BaPdCdCu (F-43m)

This crystal was built from EuPdCdZn (F-43m; itself made from EuAg2Cd by substitution) by replacing Zn by Cu, then replacing Eu by Ba.

We optimised the atoms and lattice with plane-wave PBEsol in VASP, keeping the symmetry. For comparison we relaxed it with the machine-learned potential SevenNet-0.

Computing times, on virtual CPUs of a shared server
Method | k-points | One run
PBEsol (VASP) | 10×10×10 | 59 s on 1 CPU
SevenNet-0 | n/a | under 1 s on 1 CPU
One run is the wall time to compute the 4-atom cell from scratch, at fixed geometry with those k-points, plus any analysis of its bands, orbitals and charges, which differs between methods.

A machine-learned potential finds that this structure, once disturbed, distorts and gains at least 256 meV per atom. The density of states is a broadened average over interpolated bands, and can be 20% or more from the value at the Fermi level itself. The Fermi velocity is from interpolated bands, which at times puts it 10 to 20% too low.

The crystal is cubic (F-43m). Its primitive cell in fractional coordinates:
a, b, c = 5.012, 5.012, 5.012 Å; α, β, γ = 60°, 60°, 60°
Cu 0.25 0.25 0.25
Pd 0.75 0.75 0.75
Cd 0.5 0.5 0.5
Ba 0 0 0

Formation energy (eV/atom): PBEsol gives −0.016, SevenNet-0 gives −0.165
Volume per atom (Å³): PBEsol gives 22.26, SevenNet-0 gives 23.64
Density of states at E_F (states/eV per atom): PBEsol gives 0.43
Mean Fermi velocity (10⁵ m/s): PBEsol gives 6.3

It has no band gap in PBEsol.

At 0 K, SevenNet-0 finds a vibration that is very soft or unstable.